Crystal record: CsRb3Sc4S8 (R3m)

This crystal was derived from CsScS2 (R3m) by replacing 75% of the Cs by Rb in an ordered pattern.

The geometry is from HSE06 (our DFT code, 420 eV cutoff) under symmetry constraints. Values from r2SCAN (our DFT code), the machine-learned potential MACE-MPA-0 and r2SCAN+rVV10 (our DFT code) follow a separate relaxation.

Computing times, on virtual CPUs of a shared AMD EPYC server
Method | k-points | One run
HSE06 (our DFT code) | 4×4×4 | 2.5 min on 4 CPUs
HSE06 (VASP) | 2×2×2 | not given
r2SCAN (our DFT code) | 4×4×4 | 93 s on 1 CPU
r2SCAN+rVV10 (our DFT code) | 4×4×4 | 44 s on 1 CPU
HISS (our DFT code) | 3×3×3 | 92 s on 2 CPUs
MACE-MPA-0 | n/a | under 1 s on 1 CPU
One run is the wall time to compute the 16-atom cell from scratch, at fixed geometry with those k-points, plus any analysis of its bands, orbitals and charges, which differs between methods. Semilocal runs correct the energies, forces and stresses of HSE06 (VASP) for a coarse k-mesh, and a single run's time leaves them out.

The formation energy's elemental references include the S8 molecule.

Trigonal, R3m (No. 160, hexagonal axes), with a = 7.693 Å, c = 23.235 Å
S 3a (0, 0, 0.9369), 9b (0.1653, 0.3305, 0.2720), 9b (0.1650, 0.3300, 0.0579), 3a (0, 0, 0.7251)
Sc 9b (0.5004, 0.0008, 0.3314), 3a (0, 0, 0.3317)
Rb 9b (0.3327, 0.1663, 0.1667)
Cs 3a (0, 0, 0.5000)

Property | HSE06 | r2SCAN | MACE-MPA-0 | r2SCAN+rVV10
Band gap (eV) | 2.89 | 2.21 | n/a | 2.15
Formation energy (eV/atom) | −1.902 | −2.000 | −1.690 | −2.070
Volume per atom (Å³) | 24.81 | 24.86 | 25.27 | 24.46
Bulk modulus (GPa) | n/a | n/a | 45 | n/a
Harmonic-mean electron mass (m_e) | n/a | 0.783 | n/a | 0.743
Shear modulus (GPa) | n/a | n/a | 25 | n/a

In HSE06 the gap is direct in this ordered cell; the valence edge is mainly S p; the conduction edge is mainly Sc d.

At 0 K, PBEsol in our DFT code finds no imaginary vibration at the zone centre. Its HSE06 energy of mixing from CsScS2 and RbScS2 in the R3m structure is +4 meV/atom.